Relaxed structures: TaMoS2Se2

One point defect at a time was put into a sheet of TaMoS2Se2: Ta vacancy; Mo-on-Se antisite. The perfect cell has 36 atoms. Its lattice was held, and the atoms relaxed.

A sheet of TaMoS2Se2, relaxed in PBE (GPAW):
36
Lattice="0 -11.5745 0 10.0343 5.7873 0 0 0 16.3594" pbc="T T F"
Se 1.672 -6.721 6.502
Se 5.017 -6.721 6.502
Se 8.362 -6.721 6.502
Se 1.672 -0.934 6.502
Se 5.017 -0.934 6.502
Se 8.362 -0.934 6.502
S 0 -9.676 6.636
S 0 -3.888 6.636
S 3.345 -3.888 6.636
S 6.69 -3.888 6.636
S 3.345 1.899 6.636
S 6.69 1.899 6.636
Mo 1.672 -10.56 8.179
Ta 0 -7.767 8.179
Ta 3.345 -7.767 8.179
Mo 1.672 -4.773 8.179
Mo 5.017 -4.773 8.179
Mo 8.362 -4.773 8.179
Ta 0 -1.98 8.179
Ta 3.345 -1.98 8.179
Ta 6.69 -1.98 8.179
Mo 5.017 1.014 8.179
Mo 8.362 1.014 8.179
Ta 6.69 3.807 8.179
S 0 -9.676 9.721
S 0 -3.888 9.721
S 3.345 -3.888 9.721
S 6.69 -3.888 9.721
S 3.345 1.899 9.721
S 6.69 1.899 9.721
Se 1.672 -6.721 9.855
Se 5.017 -6.721 9.855
Se 8.362 -6.721 9.855
Se 1.672 -0.934 9.855
Se 5.017 -0.934 9.855
Se 8.362 -0.934 9.855

A neutral Ta vacancy in a sheet of TaMoS2Se2, 36-atom cell, relaxed in PBE (GPAW):
35
Lattice="0 -11.5745 0 10.0343 5.7873 0 0 0 16.3594" pbc="T T F"
Se 8.326 -6.757 6.482
Se 4.921 -6.718 6.505
Se 1.709 -0.97 6.482
Se 5.113 -0.931 6.505
Se 1.473 -6.701 6.563
S 3.363 -3.875 6.63
S 0 -3.847 6.629
Se 8.561 -0.914 6.563
S 6.671 1.912 6.63
S 0 -9.788 6.68
S 6.734 -3.888 6.652
S 3.3 1.899 6.652
Ta 3.192 -7.743 8.179
Mo 5.002 -4.769 8.179
Mo 8.372 -4.833 8.179
Mo 1.674 -4.694 8.179
Ta 3.393 -1.973 8.179
Ta 6.842 -1.956 8.179
Ta 0 -1.943 8.179
Mo 1.662 0.954 8.179
Mo 5.032 1.018 8.179
Mo 8.36 1.094 8.179
Ta 6.641 3.814 8.179
S 0 -9.788 9.677
S 3.363 -3.875 9.727
S 6.734 -3.888 9.705
S 0 -3.847 9.728
S 3.3 1.899 9.705
S 6.671 1.912 9.727
Se 1.473 -6.701 9.794
Se 8.561 -0.914 9.794
Se 8.326 -6.757 9.876
Se 4.921 -6.718 9.852
Se 1.709 -0.97 9.876
Se 5.113 -0.931 9.852

A neutral Mo-on-Se antisite in a sheet of TaMoS2Se2, 36-atom cell, relaxed in PBE (GPAW):
36
Lattice="0 -11.5745 0 10.0343 5.7873 0 0 0 16.3594" pbc="T T F"
Se 4.702 -6.689 6.371
Se 8.328 4.769 6.444
Mo 2.134 -5.954 6.535
Se 4.968 -0.959 6.481
Se 8.478 -0.979 6.487
Se 1.643 -0.936 6.521
S 0.031 -9.621 6.645
S 6.68 -3.913 6.587
S 6.644 1.86 6.586
S 3.275 -9.646 6.666
S 0.111 -4.105 6.677
S 3.347 -3.874 6.652
Mo 5.011 -4.798 8.148
Mo 8.335 -4.829 8.108
Ta 6.674 -1.986 8.118
Mo 8.329 0.965 8.144
Ta 6.591 3.781 8.095
Mo 1.627 -10.546 8.211
Ta 0.158 -7.732 8.22
Ta 3.296 -1.971 8.236
Mo 4.984 0.99 8.156
Ta 10.028 3.734 8.162
Ta 3.228 -7.817 8.288
Mo 1.707 -4.699 8.512
S 6.706 -3.912 9.646
S 9.944 -3.884 9.698
S 6.646 1.91 9.661
Se 8.286 -6.779 9.778
Se 4.991 -6.725 9.844
S 3.505 -3.843 9.846
Se 8.364 -0.965 9.817
S 3.34 1.826 9.772
S 9.86 1.913 9.801
Se 1.595 -0.952 9.885
Se 5.039 -0.944 9.85
Se 1.659 -6.744 10.1
